Relaxed structures: RbLaSiC4N8

One point defect at a time was put into RbLaSiC4N8: C vacancy; N vacancy (3-fold site); C-on-N antisite (3-fold site). The perfect cell has 30 atoms. Its lattice was held, and the atoms relaxed.

RbLaSiC4N8 (I-4), relaxed in HSE06:
{"group": "I-4", "cell": {"a": 8.537, "c": 6.889}, "sites": [["C", "8g", 0.1896, 0.2767, 0.633], ["La", "2c", 0, 0.5, 0.25], ["N", "8g", 0.0976, 0.6188, 0.9098], ["N", "8g", 0.1608, 0.7417, 0.3306], ["Rb", "2a", 0, 0, 0], ["Si", "2d", 0, 0.5, 0.75]]}

A neutral C vacancy in RbLaSiC4N8 (I-4), 30-atom cell, spin-polarized, relaxed in HSE06:
29
Lattice="0 0 6.889 -8.5365 0 0 0 -8.5365 0" pbc="T T T"
N -3.307 -7.687 0.572
N -5.41 -0.669 0.566
C -2.43 -6.844 0.891
C -6.138 -1.647 0.886
N -6.858 -2.541 1.149
N -1.563 -6.088 1.152
Si -4.39 -8.405 1.697
La -0.02 -4.245 1.764
N -1.845 -2.583 2.291
N -6.047 -6.46 2.525
C -2.679 -1.771 2.499
N -5.178 -7.351 2.801
N -3.595 -0.948 2.779
Rb -4.269 -4.37 3.642
N -0.813 -5.265 4.071
N -7.601 -3.367 4.083
C -1.502 -6.286 4.36
C -7.008 -2.285 4.372
N -2.154 -7.234 4.608
N -6.445 -1.282 4.621
La -4.335 -8.468 5.11
Si -8.516 -4.287 5.209
N -5.51 -6.302 5.737
N -2.918 -2.035 5.673
C -1.982 -2.696 5.948
C -6.503 -5.745 6.031
N -0.966 -3.382 6.274
N -7.579 -5.157 6.355
Rb -0.039 -0.008 6.572

A neutral C vacancy in RbLaSiC4N8 (I-4), 30-atom cell, spin-polarized, relaxed in PBEsol:
29
Lattice="0 0 6.8203 -8.5282 0 0 0 -8.5282 0" pbc="T T T"
N -5.417 -0.651 0.544
N -3.285 -7.688 0.556
C -2.378 -6.866 0.867
C -6.218 -1.579 0.856
N -1.475 -6.128 1.115
N -7.016 -2.428 1.103
Si -4.381 -8.399 1.68
La -0.006 -4.255 1.751
N -1.896 -2.681 2.296
N -6.003 -6.385 2.518
C -2.709 -1.826 2.49
N -5.179 -7.314 2.775
N -3.601 -0.964 2.763
Rb -4.184 -4.415 3.698
N -0.776 -5.289 4.026
N -7.596 -3.342 4.031
C -1.493 -6.298 4.31
C -7.007 -2.251 4.316
N -2.18 -7.242 4.547
N -6.45 -1.227 4.561
La -4.335 -8.464 5.062
Si -8.49 -4.285 5.163
N -2.921 -2.007 5.63
N -5.445 -6.293 5.691
C -1.988 -2.697 5.902
C -6.45 -5.728 5.986
N -0.982 -3.408 6.228
N -7.525 -5.129 6.311
Rb -0.101 -0.05 6.427

A neutral C vacancy in RbLaSiC4N8 (I-4), 30-atom cell, spin-polarized, relaxed in r2SCAN:
29
Lattice="0 0 6.8653 -8.5317 0 0 0 -8.5317 0" pbc="T T T"
N -3.311 -7.681 0.569
N -5.437 -0.655 0.559
C -2.451 -6.82 0.886
C -6.117 -1.67 0.872
N -1.594 -6.044 1.146
N -6.795 -2.605 1.131
Si -4.405 -8.394 1.685
La -8.517 -4.269 1.773
N -1.795 -2.54 2.296
N -6.093 -6.448 2.494
C -2.659 -1.747 2.486
N -5.203 -7.324 2.774
N -3.609 -0.953 2.756
Rb -4.247 -4.342 3.595
N -0.835 -5.258 4.071
N -7.569 -3.387 4.09
C -1.507 -6.294 4.351
C -7.002 -2.287 4.364
N -2.146 -7.263 4.582
N -6.463 -1.259 4.593
La -4.343 -8.457 5.086
Si -8.51 -4.296 5.205
N -5.462 -6.261 5.71
N -2.923 -2.033 5.673
C -1.975 -2.692 5.939
C -6.484 -5.744 6.006
N -7.583 -5.199 6.333
N -0.948 -3.367 6.263
Rb -0.084 -0.051 6.592

A neutral C vacancy in RbLaSiC4N8 (I-4), 30-atom cell, spin-polarized, relaxed in r2SCAN+rVV10:
29
Lattice="0 0 6.7894 -8.4036 0 0 0 -8.4036 0" pbc="T T T"
N -3.295 -7.558 0.549
N -5.431 -0.675 0.541
C -5.9 -1.807 0.849
C -2.521 -6.62 0.872
N -6.358 -2.863 1.128
N -1.75 -5.766 1.151
Si -4.398 -8.269 1.655
La -8.298 -4.267 1.783
N -1.602 -2.334 2.289
N -6.172 -6.367 2.425
C -2.545 -1.634 2.468
N -5.228 -7.181 2.704
N -3.583 -0.943 2.723
Rb -4.177 -4.239 3.331
N -0.888 -5.158 4.037
N -7.388 -3.374 4.075
C -1.493 -6.24 4.301
C -6.925 -2.219 4.319
N -2.066 -7.252 4.514
N -6.485 -1.138 4.517
La -4.31 -8.329 5.025
Si -8.38 -4.251 5.17
N -5.27 -6.061 5.622
N -2.93 -2.041 5.662
C -6.34 -5.66 5.928
C -1.948 -2.652 5.923
N -0.879 -3.267 6.235
N -7.492 -5.237 6.262
Rb -0.124 -0.059 6.675

A neutral N vacancy (3-fold site) in RbLaSiC4N8 (I-4), 30-atom cell, spin-polarized, relaxed in HSE06:
29
Lattice="0 0 6.889 -8.5365 0 0 0 -8.5365 0" pbc="T T T"
N -5.158 -0.588 0.672
C -2.868 -7.362 0.816
C -5.991 -1.516 0.946
N -2.057 -6.482 1.028
N -6.797 -2.355 1.141
La -0.036 -4.278 1.66
Si -4.141 -8.322 1.809
N -6.981 -6.079 2.283
N -1.869 -2.714 2.273
C -2.586 -1.814 2.534
C -6.054 -6.733 2.602
N -3.387 -0.904 2.865
N -5.04 -7.395 2.952
Rb -4.184 -4.323 3.733
N -0.882 -5.196 3.999
N -7.616 -3.305 4.017
C -1.497 -6.258 4.313
C -6.937 -2.287 4.356
N -2.089 -7.236 4.59
N -6.29 -1.349 4.657
Si -8.511 -4.265 5.113
La -4.194 -8.486 5.206
N -2.917 -2.078 5.718
N -5.481 -6.343 5.805
C -6.491 -5.766 5.998
C -1.963 -2.724 5.96
N -7.58 -5.167 6.238
N -0.938 -3.407 6.246
Rb -0.005 -8.409 6.637

A neutral N vacancy (3-fold site) in RbLaSiC4N8 (I-4), 30-atom cell, spin-polarized, relaxed in PBEsol:
29
Lattice="0 0 6.8203 -8.5282 0 0 0 -8.5282 0" pbc="T T T"
N -5.158 -0.577 0.656
C -2.823 -7.337 0.835
C -6.022 -1.487 0.925
N -2.001 -6.455 1.022
N -6.863 -2.314 1.106
La -0.056 -4.286 1.633
Si -4.126 -8.301 1.785
N -6.973 -6.033 2.268
N -1.922 -2.796 2.268
C -2.608 -1.85 2.513
C -6.038 -6.698 2.589
N -3.37 -0.898 2.839
N -5.018 -7.366 2.936
Rb -4.121 -4.376 3.757
N -0.871 -5.22 3.948
N -7.616 -3.29 3.947
C -1.5 -6.274 4.279
C -6.938 -2.266 4.286
N -2.114 -7.253 4.568
N -6.292 -1.311 4.589
La -4.204 -8.491 5.146
Si -8.494 -4.265 5.051
N -2.946 -2.074 5.658
N -5.429 -6.347 5.775
C -1.978 -2.726 5.895
C -6.452 -5.761 5.953
N -7.547 -5.158 6.179
N -0.95 -3.414 6.179
Rb -8.525 -8.392 6.526

A neutral N vacancy (3-fold site) in RbLaSiC4N8 (I-4), 30-atom cell, spin-polarized, relaxed in r2SCAN:
29
Lattice="0 0 6.8653 -8.5317 0 0 0 -8.5317 0" pbc="T T T"
N -5.161 -0.569 0.676
C -2.853 -7.32 0.84
C -5.966 -1.526 0.945
N -2.05 -6.427 1.038
N -6.756 -2.392 1.129
La -0.062 -4.309 1.644
Si -4.139 -8.29 1.803
N -7.081 -6.186 2.268
N -1.839 -2.686 2.265
C -2.568 -1.786 2.518
C -6.102 -6.769 2.595
N -3.38 -0.884 2.847
N -5.041 -7.358 2.942
Rb -4.198 -4.292 3.694
N -0.919 -5.182 3.994
N -7.588 -3.323 3.99
C -1.496 -6.265 4.313
C -6.922 -2.295 4.325
N -2.055 -7.27 4.589
N -6.28 -1.343 4.618
Si -8.509 -4.26 5.086
La -4.187 -8.476 5.192
N -2.95 -2.096 5.698
N -5.453 -6.325 5.809
C -1.969 -2.717 5.929
C -6.483 -5.763 5.978
N -7.587 -5.185 6.201
N -0.924 -3.373 6.21
Rb -8.486 -8.405 6.668

A neutral N vacancy (3-fold site) in RbLaSiC4N8 (I-4), 30-atom cell, spin-polarized, relaxed in r2SCAN+rVV10:
29
Lattice="0 0 6.7894 -8.4036 0 0 0 -8.4036 0" pbc="T T T"
N -5.115 -0.523 0.662
C -2.81 -7.127 0.839
C -5.817 -1.561 0.926
N -2.032 -6.211 1.029
N -6.518 -2.5 1.107
La -0.085 -4.304 1.613
Si -4.1 -8.1 1.78
N -1.671 -2.513 2.233
N -7.206 -6.347 2.254
C -2.458 -1.664 2.485
C -6.143 -6.752 2.588
N -3.335 -0.823 2.812
N -4.997 -7.169 2.923
Rb -4.171 -4.141 3.505
N -7.426 -3.318 3.922
N -0.993 -5.093 3.964
C -6.816 -2.249 4.244
C -1.446 -6.234 4.282
N -6.222 -1.263 4.527
N -1.884 -7.297 4.563
Si -8.39 -4.201 5.023
La -4.113 -8.316 5.137
N -3.008 -2.133 5.641
N -5.259 -6.125 5.791
C -6.337 -5.65 5.929
C -1.982 -2.682 5.865
N -7.49 -5.165 6.12
N -0.889 -3.26 6.137
Rb -8.353 -8.35 6.733
